Relaxed structures: SiGe7

In SiGe7, one Ge atom in 28 (site 2 of 5) was replaced by B, Al or As. All runs used one cell of 32 atoms, in which the atoms and the lattice relaxed.

B substituting for Ge (site 2 of 5) in SiGe7 (Amm2), 1 in 28, relaxed in PBE (GPAW):
32
Lattice="0 0 -8.0121 -8.0152 0.0046 4.006 -0.0066 11.2967 0" pbc="T T T"
Ge -1.977 2.898 -6.01
Ge -4.029 4.302 -5.953
Ge -2.038 8.491 -6.009
Si -4.063 9.82 -5.978
Ge -6.013 1.416 -4.006
Ge -1.959 1.412 -4.006
Ge -0.016 5.619 -4.006
Ge -7.77 5.804 -4.006
Ge -4.26 5.849 -4.006
Ge -2.072 7.038 -4.006
B -6.018 7.059 -4.006
Ge -4 11.263 -4.006
Ge -5.988 8.305 -2.232
Si -7.991 4.305 -2.052
Ge -4.029 4.302 -2.06
Ge -6.039 2.867 -1.999
Ge -1.977 2.898 -2.002
Ge -2.038 8.491 -2.003
Ge -7.97 9.817 -2.034
Si -4.063 9.82 -2.035
Ge -0.024 0.005 0
Ge -6.011 1.408 0
Ge -2.059 1.412 0
Ge -3.997 5.663 0
Ge -1.936 7.039 0
Ge -6.018 7.099 0
Ge -7.985 11.236 0
Ge -4.06 11.193 0
Ge -6.039 2.867 1.999
Ge -7.97 9.817 2.034
Si -7.991 4.305 2.052
Ge -5.988 8.305 2.232

Al substituting for Ge (site 2 of 5) in SiGe7 (Amm2), 1 in 28, relaxed in PBE (GPAW):
32
Lattice="0 0 -8.1067 -8.1099 -0.0132 4.0534 0.0186 11.4313 0" pbc="T T T"
Ge -1.993 2.869 -6.077
Ge -4.041 4.284 -6.071
Si -0.012 4.287 -6.087
Ge -2.035 8.582 -6.081
Ge -0.009 0.021 -4.053
Ge -6.082 1.414 -4.053
Ge -2.052 1.422 -4.053
Ge -8.096 5.663 -4.053
Ge -4.05 5.729 -4.053
Al -6.092 7.127 -4.053
Ge -2.011 7.118 -4.053
Ge -8.084 11.408 -4.053
Ge -4.038 11.371 -4.053
Ge -6.104 2.881 -2.03
Ge -1.993 2.869 -2.03
Ge -4.041 4.284 -2.036
Si -0.012 4.287 -2.02
Ge -6.027 8.581 -2.039
Ge -2.035 8.582 -2.026
Ge -8.083 9.978 -2.011
Si -4.046 9.992 -2.009
Ge -6.08 1.424 0
Ge -2.014 1.428 0
Ge -8.079 5.671 0
Ge -4.063 5.721 0
Ge -2.023 7.116 0
Ge -6.079 7.164 0
Ge -4.015 11.407 0
Ge -6.104 2.881 2.03
Ge -6.027 8.581 2.039
Ge -8.083 9.978 2.011
Si -4.046 9.992 2.009

As substituting for Ge (site 2 of 5) in SiGe7 (Amm2), 1 in 28, relaxed in PBE (GPAW):
32
Lattice="0 0 -8.1684 -8.1064 -0.0098 4.0842 0.0138 11.4423 0" pbc="T T T"
Ge -1.993 2.88 -6.123
Ge -2.042 8.594 -6.128
Si -4.03 10.016 -6.126
Ge 0.003 10.025 -6.132
Ge -6.077 1.423 -4.084
Ge -2.024 1.435 -4.084
Ge -4.025 5.693 -4.084
Ge -0.004 5.673 -4.084
As -6.078 7.164 -4.084
Ge -2.021 7.166 -4.084
Ge -4.036 11.399 -4.084
Ge -6.106 2.854 -2.04
Ge -1.993 2.88 -2.046
Si -8.096 4.274 -2.029
Ge -4.06 4.284 -2.033
Ge -6.035 8.617 -1.985
Ge -2.042 8.594 -2.041
Si -4.03 10.016 -2.042
Ge 0.003 10.025 -2.037
Ge -0.002 0.011 0
Ge -6.078 1.417 0
Ge -2.029 1.446 0
Ge -0.024 5.642 0
Ge -4.034 5.708 0
Ge -6.071 7.121 0
Ge -2.018 7.161 0
Ge -8.089 11.428 0
Ge -4.036 11.396 0
Ge -6.106 2.854 2.04
Si -8.096 4.274 2.029
Ge -4.06 4.284 2.033
Ge -6.035 8.617 1.985
